Relaxed structures from a DFT study of Sn on Ti's site in PbTiO3 (P4mm)

They can include metastable forms and reference structures, such as a clean host or a free molecule. Learned potentials proposed many of the starting structures, and made any amorphous part.

A periodic cell (O36Pb12SnTi11), relaxed in r2SCAN:
60
Lattice="7.6846 -3.8423 4.4826 3.8423 7.6846 -4.4826 -3.8423 7.6846 4.4826" pbc="T T T"
Pb 3.799 7.646 -4.428
O 3.835 5.749 -2.812
Ti 5.77 5.742 -2.373
O 1.923 5.786 -0.592
O 5.77 5.781 -0.613
O 1.934 9.604 -0.602
O 1.925 1.924 -0.535
Pb 7.688 3.847 0.085
Pb -0.049 3.885 0.058
Pb 3.871 3.891 0.057
Pb -0.014 7.694 0.114
Pb 3.866 7.716 0.099
Pb 7.651 7.711 0.105
Pb -0.01 11.511 0.108
Pb 3.872 11.488 0.104
O 1.921 -0.049 1.607
O -0.051 1.923 1.611
O 3.888 1.922 1.611
O 1.921 3.894 1.612
O 5.769 -0.005 1.68
O 7.688 1.912 1.678
O 9.59 3.839 1.665
O 5.773 3.853 1.67
O -0.001 5.774 1.683
O 3.852 5.771 1.681
O 7.676 5.768 1.685
O 1.919 7.692 1.693
O 5.765 7.676 1.708
O -0.006 9.598 1.712
O 3.834 9.601 1.707
O 1.916 11.514 1.692
Sn 1.918 1.921 2.084
Ti 5.781 1.929 2.113
Ti 9.609 1.925 2.136
Ti 1.93 5.783 2.127
Ti 9.58 5.767 2.122
Ti 5.765 9.603 2.124
Ti 5.761 5.759 2.155
Ti 1.92 9.604 2.159
O 5.744 -1.912 3.911
O 5.761 1.934 3.875
O -1.913 5.735 3.917
O 1.935 5.748 3.887
O 5.771 5.755 3.914
O 1.942 9.606 3.915
O 5.763 9.591 3.891
O 1.918 1.92 4.056
Pb 0.037 7.64 4.544
Pb 3.829 3.825 4.614
Pb 3.863 7.669 4.595
O 5.755 0.011 6.159
O 3.852 1.923 6.198
O 1.923 3.849 6.201
O 5.761 3.845 6.202
O 0.009 5.75 6.157
O 3.847 5.756 6.199
O 5.758 7.675 6.187
Ti 5.771 1.913 6.644
Ti 1.918 5.771 6.637
Ti 5.76 5.76 6.664

A periodic cell (O36Pb12SnTi11, charge +2), relaxed in r2SCAN:
60
Lattice="7.6846 -3.8423 4.4826 3.8423 7.6846 -4.4826 -3.8423 7.6846 4.4826" pbc="T T T"
O 3.852 5.8 -2.765
Ti 5.832 5.814 -2.466
O 6.103 6.109 -0.712
O 1.913 5.776 -0.551
O 1.881 9.594 -0.553
O 1.92 1.996 -0.52
Pb 3.863 3.883 0.02
Pb 7.646 3.843 0.104
Pb 11.448 3.768 0.072
Pb 3.916 7.678 0.084
Pb -0.016 11.522 0.14
Pb 3.843 11.516 0.087
Pb 0.016 7.718 0.165
Pb 7.651 7.693 0.291
O 1.934 -0.053 1.388
O 3.921 1.921 1.404
O 5.746 -0.007 1.523
O 1.987 3.867 1.623
O 3.874 9.565 1.642
O -0.054 1.934 1.676
O 5.773 3.841 1.742
O 9.551 3.861 1.679
O -0.026 5.72 1.702
O 3.887 5.801 1.653
O 7.661 5.802 1.672
O 1.899 7.682 1.687
O 5.818 7.671 1.695
O -0.005 9.596 1.735
O 1.97 11.545 1.693
O 7.657 1.893 1.756
Sn 1.972 1.876 1.961
Ti 5.731 1.866 2.079
Ti 1.957 5.765 2.1
Ti 1.951 9.614 2.121
Ti 9.582 1.922 2.18
Ti 5.745 5.723 2.213
Ti 9.585 5.74 2.175
Ti 5.745 9.625 2.171
O 5.392 -1.575 3.828
O 5.44 1.615 3.83
O 2.295 1.544 3.922
O -1.937 5.667 3.933
O 1.98 5.724 3.853
O 2.017 9.619 3.871
O 5.738 9.602 3.932
O 5.745 5.749 3.969
Pb 0.079 7.666 4.349
Pb 7.612 0.038 4.54
Pb 3.831 3.827 4.635
Pb 3.884 7.685 4.565
O 0.021 5.755 5.951
O 5.673 -0.006 6.125
O 3.834 1.888 6.191
O 1.91 3.849 6.224
O 5.764 7.693 6.222
O 5.732 3.832 6.25
O 3.81 5.78 6.271
Ti 1.862 5.835 6.565
Ti 5.77 1.924 6.667
Ti 5.729 5.787 6.679

A periodic cell (O69Pb23SnTi22), relaxed in r2SCAN:
115
Lattice="-11.5269 3.8423 0 0 -11.5269 4.4826 -3.8423 7.6846 8.9651" pbc="T T T"
Pb -0.041 -0.039 0.055
O -9.605 3.79 1.605
O -3.844 -1.926 1.67
O -9.607 -0.006 1.669
O -5.76 0 1.672
O -1.933 -0.006 1.665
O -11.534 1.911 1.669
O -7.682 1.911 1.669
O -3.849 1.917 1.675
Ti -9.607 -1.92 2.131
Ti -5.76 -1.917 2.12
Ti -1.923 -1.92 2.13
Ti -9.607 1.901 2.118
Ti -5.767 1.923 2.136
Ti -1.945 1.919 2.122
O -9.606 -5.761 3.936
O -5.741 -5.763 3.887
O -1.925 -5.76 3.885
O -9.604 -1.898 3.886
O -5.759 -1.915 3.88
O -1.926 -1.924 3.887
O -9.607 1.931 3.875
O -5.76 1.918 3.892
O -1.915 1.918 3.879
O -9.613 5.762 4.056
Pb -7.646 -7.722 4.541
Pb -11.572 -3.796 4.54
Pb -7.641 -3.79 4.54
Pb -3.842 -7.679 4.577
Pb -3.833 -3.83 4.578
Pb -11.532 0.022 4.58
Pb -7.676 0.022 4.58
Pb -3.836 0.003 4.584
Pb -3.841 3.843 4.585
Pb -11.505 3.871 4.594
Pb -7.71 3.867 4.596
O -11.582 -5.761 6.088
O -7.63 -5.757 6.094
O -9.604 -3.784 6.092
O -5.752 -7.685 6.155
O -1.931 -7.678 6.157
O -3.833 -5.753 6.156
O -5.751 -3.828 6.154
O -1.923 -3.833 6.162
O -11.532 -1.905 6.152
O -7.679 -1.903 6.156
O -3.839 -1.91 6.162
O -9.607 0.013 6.156
O -5.759 0.007 6.16
O -11.525 1.924 6.17
O -7.689 1.922 6.173
O -3.846 1.924 6.163
O -13.451 3.848 6.17
O -9.605 3.835 6.192
O -5.759 3.846 6.165
O -11.54 5.766 6.194
O -7.676 5.766 6.187
O -13.453 7.679 6.166
Sn -9.608 -5.761 6.567
Ti -5.737 -5.754 6.605
Ti -1.916 -5.754 6.619
Ti -9.606 -1.893 6.604
Ti -5.759 -1.911 6.62
Ti -1.919 -1.913 6.618
Ti -9.607 1.921 6.634
Ti -5.766 1.925 6.616
Ti -13.46 5.763 6.632
Ti -9.609 5.765 6.603
Ti -5.758 5.763 6.618
O -5.767 -5.757 8.362
O -13.454 -1.906 8.376
O -9.608 -1.925 8.362
O -5.753 -1.913 8.377
O -13.448 1.925 8.376
O -9.614 1.911 8.392
O -5.764 1.92 8.375
O -13.462 5.756 8.391
O -9.61 5.762 8.369
O -5.754 5.76 8.378
O -13.447 9.582 8.365
Pb -11.509 -3.869 9.077
Pb -7.706 -3.863 9.073
Pb -3.844 -3.833 9.075
Pb -11.537 0 9.077
Pb -7.684 -0.004 9.065
Pb -3.842 -0.005 9.076
Pb -11.532 3.836 9.074
Pb -7.688 3.844 9.059
Pb -3.849 3.834 9.061
Pb -11.525 7.675 9.056
Pb -7.697 7.682 9.053
O -3.841 -5.76 10.641
O -5.762 -3.845 10.647
O -11.524 -1.915 10.649
O -7.69 -1.92 10.638
O -9.607 0.003 10.646
O -5.766 0 10.646
O -7.686 1.921 10.635
O -3.846 1.92 10.648
O -9.608 3.842 10.643
O -5.77 3.841 10.64
O -11.528 5.763 10.643
O -9.608 -3.832 10.668
O -3.839 -1.92 10.667
O -13.45 0.008 10.665
O -11.536 1.922 10.668
O -13.449 3.835 10.666
Ti -13.445 -1.928 11.092
Ti -9.605 -1.915 11.1
Ti -5.772 -1.923 11.094
Ti -13.45 1.922 11.134
Ti -9.604 1.923 11.095
Ti -5.77 1.926 11.09
O -5.787 -1.923 12.849
O -9.606 -1.913 12.86

A periodic cell (O69Pb23SnTi22, charge +2), relaxed in r2SCAN:
115
Lattice="-11.5269 3.8423 0 0 -11.5269 4.4826 -3.8423 7.6846 8.9651" pbc="T T T"
Pb -0.07 -0.037 0.057
O -9.573 3.772 1.415
O -7.671 1.928 1.497
O -3.838 -1.915 1.698
O -9.576 0.02 1.726
O -5.775 0.03 1.742
O -1.943 0.005 1.7
O -11.504 1.945 1.75
O -3.867 1.947 1.753
Ti -5.753 -1.899 2.145
Ti -9.539 1.961 2.059
Ti -5.823 1.988 2.067
Ti -9.598 -1.903 2.168
Ti -1.909 -1.911 2.164
Ti -1.938 1.916 2.169
O -9.296 2.235 3.817
O -6.101 2.257 3.825
O -9.638 -5.722 3.947
O -5.685 -5.735 3.87
O -1.891 -5.737 3.909
O -9.61 -1.907 3.924
O -5.741 -1.921 3.908
O -1.949 -1.903 3.926
O -1.913 1.915 3.922
O -9.228 5.37 3.951
Pb -7.62 -7.718 4.363
Pb -7.633 -3.768 4.518
Pb -3.874 3.833 4.54
Pb -3.8 -7.687 4.553
Pb -3.845 -3.855 4.595
Pb -11.554 -3.815 4.578
Pb -11.559 -0.022 4.613
Pb -7.682 0.028 4.577
Pb -3.814 -0.05 4.59
Pb -11.482 3.84 4.585
Pb -7.705 3.844 4.764
O -7.605 -5.776 5.907
O -5.767 -7.687 5.987
O -3.863 1.966 6.144
O -5.832 3.842 6.122
O -13.418 7.67 6.106
O -1.903 -7.684 6.178
O -11.551 -5.792 6.177
O -3.847 -5.783 6.225
O -5.763 -3.852 6.219
O -9.573 -3.811 6.17
O -1.909 -3.84 6.167
O -11.515 -1.889 6.158
O -7.67 -1.89 6.166
O -3.842 -1.902 6.154
O -9.582 0.033 6.173
O -5.773 0.031 6.153
O -11.505 1.955 6.177
O -7.688 1.972 6.156
O -13.47 3.844 6.151
O -9.551 3.829 6.195
O -11.5 5.734 6.158
O -7.672 5.719 6.185
Sn -9.544 -5.819 6.473
Ti -5.786 -5.81 6.55
Ti -1.915 -5.774 6.635
Ti -9.585 -1.906 6.626
Ti -5.765 -1.929 6.626
Ti -1.923 -1.919 6.615
Ti -5.739 1.903 6.647
Ti -13.451 5.756 6.584
Ti -9.613 5.776 6.646
Ti -5.746 5.778 6.643
Ti -9.623 1.901 6.685
O -6.055 -6.055 8.303
O -13.453 5.773 8.342
O -13.485 9.519 8.341
O -13.405 -1.942 8.395
O -9.6 -1.906 8.38
O -5.744 -1.908 8.381
O -13.476 1.9 8.373
O -9.614 1.907 8.438
O -5.738 1.918 8.397
O -9.611 5.786 8.402
O -5.738 5.762 8.399
Pb -7.672 -3.88 9.05
Pb -11.526 7.645 9.035
Pb -11.556 -3.814 9.081
Pb -3.802 -3.799 9.086
Pb -11.521 0.004 9.096
Pb -7.663 -0.005 9.078
Pb -3.825 0.011 9.081
Pb -11.534 3.847 9.106
Pb -3.821 3.848 9.097
Pb -7.672 3.867 9.092
Pb -7.704 7.706 9.11
O -3.863 -5.815 10.615
O -9.577 -3.871 10.618
O -5.767 -3.87 10.632
O -11.517 -1.946 10.641
O -7.668 -1.934 10.62
O -3.837 -1.942 10.645
O -7.659 1.926 10.643
O -9.603 3.854 10.647
O -13.465 -0.006 10.672
O -9.595 -0.007 10.664
O -5.747 0.001 10.672
O -11.537 1.915 10.697
O -3.826 1.934 10.664
O -13.454 3.843 10.676
O -5.753 3.857 10.674
O -11.527 5.758 10.668
Ti -13.458 -1.948 11.072
Ti -9.574 -1.933 11.073
Ti -5.764 -1.918 11.093
Ti -13.45 1.938 11.145
Ti -9.576 1.939 11.081
Ti -5.747 1.937 11.107
O -9.555 -1.959 12.83
O -5.78 -1.931 12.85

A periodic cell (O36Pb12SnTi11, charge +2), relaxed in HSE06:
60
Lattice="7.6846 -3.8423 4.4826 3.8423 7.6846 -4.4826 -3.8423 7.6846 4.4826" pbc="T T T"
Pb 3.778 7.605 -4.373
O 3.853 5.8 -2.766
Ti 5.835 5.816 -2.441
O 6.101 6.102 -0.731
O 1.917 1.988 -0.556
O 1.911 5.769 -0.586
O 1.876 9.598 -0.597
Pb 7.646 3.846 0.134
Pb -0.073 3.877 0.087
Pb 3.862 3.87 0.054
Pb 3.918 7.675 0.114
Pb 3.838 11.531 0.126
Pb 0.015 7.724 0.188
Pb -0.016 11.526 0.176
Pb 7.64 7.7 0.326
O 1.936 -0.055 1.395
O 3.926 1.92 1.405
O 5.745 -0.007 1.517
O 1.993 3.855 1.637
O 3.885 5.803 1.649
O 7.658 5.817 1.645
O 3.875 9.562 1.643
O -0.043 1.936 1.697
O 5.775 3.841 1.736
O 9.548 3.863 1.679
O -0.03 5.713 1.693
O 1.897 7.679 1.674
O 5.83 7.671 1.684
O -0.006 9.597 1.725
O 1.973 11.547 1.692
O 7.657 1.891 1.752
Sn 1.988 1.865 1.996
Ti 5.731 1.859 2.096
Ti 1.954 5.763 2.102
Ti 1.947 9.613 2.12
Ti 9.582 1.92 2.183
Ti 5.739 5.718 2.207
Ti 9.589 5.734 2.172
Ti 5.741 9.634 2.175
O 5.374 -1.55 3.802
O 5.448 1.614 3.804
O 1.975 5.733 3.815
O 2.007 9.614 3.83
O 2.349 1.5 3.923
O -1.932 5.679 3.887
O 5.743 5.749 3.923
O 5.736 9.603 3.897
Pb 0.077 7.668 4.373
Pb 3.878 7.686 4.599
Pb 3.828 3.829 4.672
O 0.019 5.758 5.953
O 5.647 -0.006 6.095
O 3.835 1.884 6.185
O 5.731 3.834 6.242
O 1.908 3.853 6.227
O 5.767 7.693 6.217
O 3.806 5.785 6.275
Ti 1.853 5.85 6.584
Ti 5.771 1.931 6.659
Ti 5.726 5.792 6.683

A periodic cell (O36Pb12SnTi11), relaxed in HSE06:
60
Lattice="7.6846 -3.8423 4.4826 3.8423 7.6846 -4.4826 -3.8423 7.6846 4.4826" pbc="T T T"
Pb 3.796 7.645 -4.398
O 3.835 5.75 -2.814
Ti 5.772 5.74 -2.37
O 5.77 5.778 -0.651
O 1.924 1.924 -0.571
O 1.925 5.785 -0.625
O 1.932 9.605 -0.639
Pb 7.689 3.845 0.121
Pb -0.052 3.886 0.096
Pb 3.877 3.89 0.094
Pb 3.875 7.73 0.141
Pb 7.641 7.725 0.138
Pb -0.012 11.511 0.139
Pb 3.884 11.479 0.14
Pb -0.016 7.699 0.151
O 1.92 -0.05 1.601
O -0.053 1.922 1.608
O 3.894 1.921 1.606
O 1.921 3.898 1.605
O 5.773 -0.008 1.676
O 7.69 1.911 1.674
O 9.595 3.839 1.661
O 5.775 3.85 1.665
O -0.005 5.774 1.682
O 3.852 5.769 1.672
O 7.676 5.767 1.678
O 1.916 7.693 1.685
O 5.766 7.675 1.708
O -0.008 9.602 1.71
O 3.833 9.604 1.709
O 1.914 11.514 1.685
Sn 1.922 1.925 2.099
Ti 5.784 1.927 2.119
Ti 9.608 1.927 2.142
Ti 1.931 5.788 2.128
Ti 9.576 5.769 2.125
Ti 5.763 9.6 2.139
Ti 5.761 5.759 2.154
Ti 1.921 9.604 2.16
O 5.765 1.932 3.84
O 1.934 5.749 3.848
O 5.744 -1.91 3.874
O -1.911 5.735 3.885
O 5.768 5.752 3.874
O 1.941 9.606 3.878
O 5.762 9.591 3.864
O 1.916 1.919 4.057
Pb 3.819 3.814 4.645
Pb 0.043 7.641 4.578
Pb 3.863 7.671 4.622
O 5.755 0.012 6.156
O 3.85 1.923 6.201
O 1.923 3.847 6.203
O 5.761 3.843 6.199
O 0.009 5.752 6.15
O 3.846 5.758 6.195
O 5.759 7.674 6.187
Ti 5.766 1.913 6.65
Ti 1.917 5.768 6.638
Ti 5.758 5.756 6.666

A periodic cell (O36Pb12SnTi11, charge +2), relaxed in DD-RSH-CAM:
60
Lattice="7.6846 -3.8423 4.4826 3.8423 7.6846 -4.4826 -3.8423 7.6846 4.4826" pbc="T T T"
Pb 3.782 7.597 -4.353
O 3.853 5.801 -2.767
Ti 5.837 5.818 -2.434
O 6.103 6.104 -0.739
O 1.924 1.986 -0.565
O 1.91 5.766 -0.596
O 1.87 9.601 -0.617
Pb 7.645 3.839 0.148
Pb -0.073 3.876 0.104
Pb 3.857 3.862 0.075
Pb 3.916 7.674 0.132
Pb 3.832 11.539 0.145
Pb 0.018 7.731 0.2
Pb -0.015 11.527 0.19
Pb 7.64 7.701 0.329
O 1.934 -0.057 1.405
O 3.925 1.919 1.415
O 5.746 -0.007 1.519
O 1.992 3.851 1.641
O 7.658 5.821 1.632
O 3.876 9.564 1.647
O -0.042 1.934 1.699
O 7.657 1.889 1.748
O 5.776 3.84 1.735
O 9.548 3.861 1.682
O -0.032 5.715 1.69
O 3.882 5.802 1.653
O 1.898 7.681 1.669
O 5.832 7.671 1.675
O -0.005 9.597 1.723
O 1.975 11.548 1.691
Sn 1.988 1.86 2.001
Ti 5.729 1.857 2.098
Ti 1.951 5.763 2.1
Ti 1.948 9.613 2.121
Ti 9.58 1.919 2.186
Ti 5.74 5.719 2.198
Ti 9.586 5.735 2.164
Ti 5.744 9.634 2.168
O 5.369 -1.542 3.791
O 5.45 1.608 3.792
O 1.966 5.739 3.799
O 2.001 9.609 3.818
O 2.368 1.479 3.911
O -1.931 5.682 3.869
O 5.747 5.753 3.902
O 5.742 9.602 3.878
Pb 0.078 7.668 4.39
Pb 3.878 7.685 4.614
Pb 3.829 3.838 4.689
O 0.018 5.759 5.959
O 5.642 -0.004 6.088
O 3.836 1.884 6.177
O 5.73 3.837 6.24
O 1.909 3.855 6.225
O 5.768 7.693 6.22
O 3.807 5.788 6.274
Ti 1.851 5.853 6.588
Ti 5.768 1.932 6.651
Ti 5.728 5.793 6.686

A periodic cell (O36Pb12SnTi11), relaxed in DD-RSH-CAM:
60
Lattice="7.6846 -3.8423 4.4826 3.8423 7.6846 -4.4826 -3.8423 7.6846 4.4826" pbc="T T T"
Pb 3.798 7.647 -4.379
O 3.834 5.75 -2.814
Ti 5.772 5.74 -2.374
O 5.768 5.775 -0.667
O 1.931 9.605 -0.655
O 1.924 1.924 -0.584
O 1.925 5.783 -0.64
Pb 7.688 3.845 0.136
Pb -0.05 3.885 0.115
Pb 3.875 3.889 0.113
Pb -0.016 7.699 0.167
Pb 3.874 7.729 0.155
Pb 7.64 7.723 0.153
Pb -0.012 11.51 0.155
Pb 3.883 11.48 0.154
O 1.921 -0.049 1.605
O -0.052 1.923 1.612
O 3.894 1.921 1.61
O 1.922 3.898 1.61
O 5.774 -0.009 1.676
O 7.69 1.912 1.673
O 9.595 3.838 1.662
O 5.775 3.85 1.666
O -0.007 5.774 1.683
O 3.852 5.77 1.673
O 7.677 5.767 1.677
O 1.916 7.694 1.686
O 5.766 7.676 1.706
O -0.008 9.602 1.712
O 3.834 9.605 1.707
O 1.914 11.514 1.685
Sn 1.923 1.925 2.104
Ti 5.784 1.926 2.116
Ti 9.607 1.926 2.139
Ti 1.93 5.788 2.124
Ti 5.762 5.76 2.15
Ti 9.577 5.769 2.121
Ti 5.763 9.6 2.136
Ti 1.922 9.604 2.156
O 5.767 1.93 3.825
O 1.932 5.751 3.832
O 5.764 9.593 3.849
O 5.746 -1.912 3.858
O -1.912 5.737 3.87
O 5.769 5.752 3.857
O 1.939 9.606 3.863
O 1.915 1.918 4.053
Pb 0.042 7.642 4.597
Pb 3.864 7.67 4.637
Pb 3.82 3.815 4.658
O 5.756 0.013 6.157
O 3.849 1.924 6.199
O 1.924 3.846 6.2
O 5.761 3.844 6.199
O 0.009 5.752 6.151
O 3.846 5.758 6.195
O 5.759 7.673 6.188
Ti 5.764 1.914 6.647
Ti 1.918 5.766 6.634
Ti 5.758 5.756 6.665
